Relaxed structures: SrIr2

One point defect at a time was put into SrIr2: Ir vacancy; N interstitial. The perfect cell has 24 atoms. Its lattice was held, and the atoms relaxed.

SrIr2 (Fd-3m), relaxed in r2SCAN (VASP):
{"group": "Fd-3m", "origin": 2, "cell": {"a": 7.711}, "sites": [["Ir", "16d", 0, 0, 0.5], ["Sr", "8a", 0.125, 0.125, 0.125]]}

A neutral Ir vacancy in SrIr2 (Fd-3m), 24-atom cell, relaxed in r2SCAN (VASP):
{"group": "R-3m", "cell": {"a": 10.904, "c": 13.355}, "sites": [["Ir", "9d", 0, 0.5, 0.5], ["Ir", "18f", 0, 0.2483, 0], ["Ir", "18h", 0.0808, 0.1616, 0.6778], ["Sr", "6c", 0, 0, 0.1209], ["Sr", "18h", 0.0085, 0.5042, 0.1252]]}

A neutral Ir vacancy in SrIr2 (Fd-3m), 24-atom cell, relaxed in PBEsol (VASP):
{"group": "R-3m", "cell": {"a": 10.816, "c": 13.247}, "sites": [["Ir", "9d", 0, 0.5, 0.5], ["Ir", "18f", 0, 0.2487, 0], ["Ir", "18h", 0.0809, 0.1618, 0.6775], ["Sr", "6c", 0, 0, 0.1209], ["Sr", "18h", 0.0085, 0.5043, 0.1253]]}

A neutral N interstitial in SrIr2 (Fd-3m), 24-atom cell, relaxed in r2SCAN (VASP):
{"group": "R3m", "cell": {"a": 10.904, "c": 13.355}, "sites": [["Ir", "3a", 0, 0, 0.6364], ["Ir", "9b", 0.0088, 0.5044, 0.6261], ["Ir", "9b", 0.0863, 0.1726, 0.7901], ["Ir", "9b", 0.1818, 0.0909, 0.4688], ["Ir", "18c", 0.0788, 0.4106, 0.7914], ["N", "3a", 0, 0, 0.401], ["Sr", "3a", 0, 0, 0.2256], ["Sr", "3a", 0, 0, 0.9942], ["Sr", "9b", 0.0113, 0.5057, 0.0031], ["Sr", "9b", 0.167, 0.334, 0.5858]]}

A neutral N interstitial in SrIr2 (Fd-3m), 24-atom cell, relaxed in PBEsol (VASP):
{"group": "R3m", "cell": {"a": 10.816, "c": 13.247}, "sites": [["Ir", "3a", 0, 0, 0.6332], ["Ir", "9b", 0.0081, 0.504, 0.6255], ["Ir", "9b", 0.0853, 0.1706, 0.7903], ["Ir", "9b", 0.1822, 0.0911, 0.4686], ["Ir", "18c", 0.0794, 0.4112, 0.7917], ["N", "3a", 0, 0, 0.4008], ["Sr", "3a", 0, 0, 0.2259], ["Sr", "3a", 0, 0, 0.9948], ["Sr", "9b", 0.0103, 0.5052, 0.0035], ["Sr", "9b", 0.1671, 0.3342, 0.5861]]}
